Relaxed structures: MnCr2O4

One point defect at a time was put into MnCr2O4: O vacancy (site 2 of 2); Cr vacancy. The perfect cell has 28 atoms. Its lattice was held, and the atoms relaxed.

A neutral O vacancy (site 2 of 2) in MnCr2O4 (I41md), 28-atom cell, spin-polarized, relaxed in PBEsol (VASP):
27
Lattice="0 4.2034 -4.2034 0 4.2034 4.2034 8.1885 0 0" pbc="T T T"
O 5.147 3.069 -3.038
Mn 2.076 2.109 -2.095
O 7.101 3.03 -1.174
O 1.125 5.35 -1.206
O 5.147 1.165 -1.135
Cr 3.078 5.275 -1.096
Cr 5.115 3.161 -1.043
O 3.154 3.284 -0.919
O 5.06 5.138 -0.92
Mn 0.01 4.206 0.003
Mn 3.948 0.153 0.153
O 7.262 0.924 0.924
O 5.06 3.283 0.934
O 3.118 5.116 0.912
O 0.958 7.446 0.909
Cr 1.11 1.022 1.022
Cr 7.148 7.355 1.05
O 1.125 2.997 1.147
Cr 3.078 3.108 1.072
Cr 5.077 5.26 1.057
O 7.071 5.373 1.17
Mn 6.152 2.086 2.086
O 3.04 3.035 3.035
Cr 1.031 3.134 3.134
O 0.958 5.112 3.242
Cr 7.148 5.253 3.152
O 7.242 3.267 3.267

A neutral Cr vacancy in MnCr2O4 (I41md), 28-atom cell, spin-polarized, relaxed in PBEsol (VASP):
27
Lattice="0 4.2034 -4.2034 0 4.2034 4.2034 8.1885 0 0" pbc="T T T"
O 5.177 3.029 -3.023
Mn 1.973 2.103 -2.1
O 5.177 1.18 -1.175
O 7.122 3.036 -1.168
Cr 3.053 5.282 -1.065
Cr 5.121 3.161 -1.042
O 1.172 5.422 -1.003
O 3.135 3.268 -0.935
O 5.077 5.146 -0.919
Mn 0.094 4.197 -0.006
Mn 4.048 0.052 0.052
O 7.02 0.827 0.827
O 5.077 3.284 0.943
O 3.145 5.149 0.946
O 0.867 7.284 0.89
Cr 7.182 7.361 1.035
Cr 3.053 3.139 1.078
Cr 5.111 5.255 1.051
O 1.172 3.2 1.219
O 7.073 5.367 1.163
O 3.2 1.274 1.274
Mn 6.195 2.044 2.044
Cr 1.019 3.141 3.141
O 3.01 3.069 3.069
O 0.867 5.094 3.081
O 7.206 3.235 3.235
Cr 7.182 5.238 3.157
